Relaxed structures: GdOCl

In GdOCl, one Cl atom in 8 was replaced by S, Se or Br. All runs used one cell of 24 atoms, in which the atoms and the lattice relaxed.

GdOCl (P4/nmm), spin-polarized, relaxed in HSE06:
{"group": "P4/nmm", "origin": 2, "cell": {"a": 3.942, "c": 6.766}, "sites": [["Cl", "2c", 0.25, 0.25, 0.6296], ["Gd", "2c", 0.25, 0.25, 0.1686], ["O", "2a", 0.25, 0.75, 0]]}

S substituting for Cl in GdOCl (P4/nmm), 1 in 8, spin-polarized, relaxed in PBEsol:
{"group": "I4mm", "cell": {"a": 7.784, "c": 13.404}, "sites": [["Cl", "2a", 0, 0, 0.8106], ["Cl", "4b", 0, 0.5, 0.314], ["Cl", "8c", 0.2433, 0.2433, 0.1857], ["Gd", "2a", 0, 0, 0.0802], ["Gd", "2a", 0, 0, 0.5877], ["Gd", "4b", 0, 0.5, 0.0857], ["Gd", "8c", 0.2481, 0.2481, 0.4121], ["O", "8d", 0, 0.2493, 0.5025], ["O", "8d", 0, 0.2514, 0.9973], ["S", "2a", 0, 0, 0.3317]]}

S substituting for Cl in GdOCl (P4/nmm), 1 in 8, spin-polarized, relaxed in r2SCAN:
{"group": "I4mm", "cell": {"a": 7.851, "c": 13.687}, "sites": [["Cl", "2a", 0, 0, 0.8117], ["Cl", "4b", 0, 0.5, 0.3156], ["Cl", "8c", 0.243, 0.243, 0.1843], ["Gd", "2a", 0, 0, 0.0785], ["Gd", "2a", 0, 0, 0.587], ["Gd", "4b", 0, 0.5, 0.0842], ["Gd", "8c", 0.2482, 0.2482, 0.4138], ["O", "8d", 0, 0.2491, 0.5025], ["O", "8d", 0, 0.2514, 0.9972], ["S", "2a", 0, 0, 0.3322]]}

S substituting for Cl in GdOCl (P4/nmm), 1 in 8, spin-polarized, relaxed in HSE06:
{"group": "I4mm", "cell": {"a": 7.855, "c": 13.786}, "sites": [["Cl", "2a", 0, 0, 0.811], ["Cl", "4b", 0, 0.5, 0.3159], ["Cl", "8c", 0.2417, 0.2417, 0.1841], ["Gd", "2a", 0, 0, 0.077], ["Gd", "2a", 0, 0, 0.586], ["Gd", "4b", 0, 0.5, 0.0829], ["Gd", "8c", 0.2481, 0.2481, 0.4151], ["O", "8d", 0, 0.2489, 0.5027], ["O", "8d", 0, 0.2514, 0.9969], ["S", "2a", 0, 0, 0.3333]]}

Se substituting for Cl in GdOCl (P4/nmm), 1 in 8, spin-polarized, relaxed in PBEsol:
{"group": "I4mm", "cell": {"a": 7.799, "c": 13.486}, "sites": [["Cl", "2a", 0, 0, 0.8131], ["Cl", "4b", 0, 0.5, 0.3146], ["Cl", "8c", 0.2472, 0.2472, 0.1845], ["Gd", "2a", 0, 0, 0.0811], ["Gd", "2a", 0, 0, 0.5868], ["Gd", "4b", 0, 0.5, 0.0855], ["Gd", "8c", 0.2499, 0.2499, 0.4134], ["O", "8d", 0, 0.2496, 0.5017], ["O", "8d", 0, 0.251, 0.9988], ["Se", "2a", 0, 0, 0.3252]]}

Se substituting for Cl in GdOCl (P4/nmm), 1 in 8, spin-polarized, relaxed in r2SCAN:
{"group": "I4mm", "cell": {"a": 7.858, "c": 13.828}, "sites": [["Cl", "2a", 0, 0, 0.8151], ["Cl", "4b", 0, 0.5, 0.3166], ["Cl", "8c", 0.2475, 0.2475, 0.1825], ["Gd", "2a", 0, 0, 0.0795], ["Gd", "2a", 0, 0, 0.5855], ["Gd", "4b", 0, 0.5, 0.0837], ["Gd", "8c", 0.25, 0.25, 0.9154], ["O", "8d", 0, 0.2495, 0.5015], ["O", "8d", 0, 0.2508, 0.9989], ["Se", "2a", 0, 0, 0.3262]]}

Se substituting for Cl in GdOCl (P4/nmm), 1 in 8, spin-polarized, relaxed in HSE06:
{"group": "I4mm", "cell": {"a": 7.844, "c": 14.064}, "sites": [["Cl", "2a", 0, 0, 0.8162], ["Cl", "4b", 0, 0.5, 0.3184], ["Cl", "8c", 0.2465, 0.2465, 0.1811], ["Gd", "2a", 0, 0, 0.0778], ["Gd", "2a", 0, 0, 0.5839], ["Gd", "4b", 0, 0.5, 0.0819], ["Gd", "8c", 0.25, 0.25, 0.9173], ["O", "8d", 0, 0.2492, 0.5015], ["O", "8d", 0, 0.2508, 0.9988], ["Se", "2a", 0, 0, 0.327]]}

Br substituting for Cl in GdOCl (P4/nmm), 1 in 8, spin-polarized, relaxed in PBEsol:
{"group": "I4mm", "cell": {"a": 7.801, "c": 13.486}, "sites": [["Br", "2a", 0, 0, 0.3105], ["Cl", "2a", 0, 0, 0.8174], ["Cl", "4b", 0, 0.5, 0.3149], ["Cl", "8c", 0.2459, 0.2459, 0.6843], ["Gd", "2a", 0, 0, 0.0844], ["Gd", "2a", 0, 0, 0.5854], ["Gd", "4b", 0, 0.5, 0.086], ["Gd", "8c", 0.249, 0.249, 0.9153], ["O", "8d", 0, 0.2502, 0.0009], ["O", "8d", 0, 0.2506, 0.4997]]}

Br substituting for Cl in GdOCl (P4/nmm), 1 in 8, spin-polarized, relaxed in r2SCAN:
{"group": "I4mm", "cell": {"a": 7.865, "c": 13.768}, "sites": [["Br", "2a", 0, 0, 0.3108], ["Cl", "2a", 0, 0, 0.8194], ["Cl", "4b", 0, 0.5, 0.3164], ["Cl", "8c", 0.2453, 0.2453, 0.6826], ["Gd", "2a", 0, 0, 0.0837], ["Gd", "2a", 0, 0, 0.5837], ["Gd", "4b", 0, 0.5, 0.0846], ["Gd", "8c", 0.2488, 0.2488, 0.9168], ["O", "8d", 0, 0.25, 0.0012], ["O", "8d", 0, 0.2506, 0.4995]]}

Br substituting for Cl in GdOCl (P4/nmm), 1 in 8, spin-polarized, relaxed in HSE06:
{"group": "I4mm", "cell": {"a": 7.859, "c": 13.922}, "sites": [["Br", "2a", 0, 0, 0.3104], ["Cl", "2a", 0, 0, 0.8208], ["Cl", "4b", 0, 0.5, 0.3174], ["Cl", "8c", 0.2449, 0.2449, 0.6816], ["Gd", "2a", 0, 0, 0.0829], ["Gd", "2a", 0, 0, 0.5822], ["Gd", "4b", 0, 0.5, 0.0832], ["Gd", "8c", 0.2487, 0.2487, 0.9183], ["O", "8d", 0, 0.2499, 0.0014], ["O", "8d", 0, 0.2505, 0.4993]]}
